Computed properties of InAlBAs3 (P3m1)

The starting structure is that of AlAs (F-43m), with 1/3 of the Al replaced by B and 1/3 of the Al replaced by In in one ordered arrangement.

How was it computed?
PBE: plane-wave DFT (GPAW), gave the structure
MACE-MPA-0: machine-learned potential, relaxed for itself

Computing times, on virtual CPUs of a shared server
Method | k-points | One run
PBE (GPAW) | 12×12×4 | 2 min on 2 CPUs
MACE-MPA-0 | n/a | under 1 s on 1 CPU
One run is the wall time to compute the 6-atom cell from scratch, at fixed geometry with those k-points, plus any analysis of its bands, orbitals and charges, which differs between methods.

The density of states is a broadened average over interpolated bands, and can be 20% or more from the value at the Fermi level itself.

Where are the atoms?
The crystal is trigonal (P3m1). Its primitive cell in extended XYZ format, in Å:
6
Lattice="1.9689 -3.4102 0 -3.9378 0 0 0 0 -9.8998" pbc="T T T"
B 0 0 -0.14
Al -1.969 -1.137 -3.13
As 0 -2.273 -9.402
As -1.969 -1.137 -5.573
As 0 0 -2.226
In 0 -2.273 -6.752

What does the calculation predict?
Formation energy (eV/atom): PBE gives 0.021, MACE-MPA-0 gives 0.046
Volume per atom (Å³): PBE gives 22.16, MACE-MPA-0 gives 22.32
Bulk modulus (GPa): PBE gives 67, MACE-MPA-0 gives 69
Density of states at E_F (states/eV per atom): PBE gives 0.06
Shear modulus (GPa): PBE gives 35, MACE-MPA-0 gives 26
Highest phonon at Γ (cm⁻¹): PBE gives 591, MACE-MPA-0 gives 446

It has no band gap in PBE.

What is known of its stability?
At 0 K, PBE finds no imaginary vibration at the zone centre. In PBE it is unstable against its elements.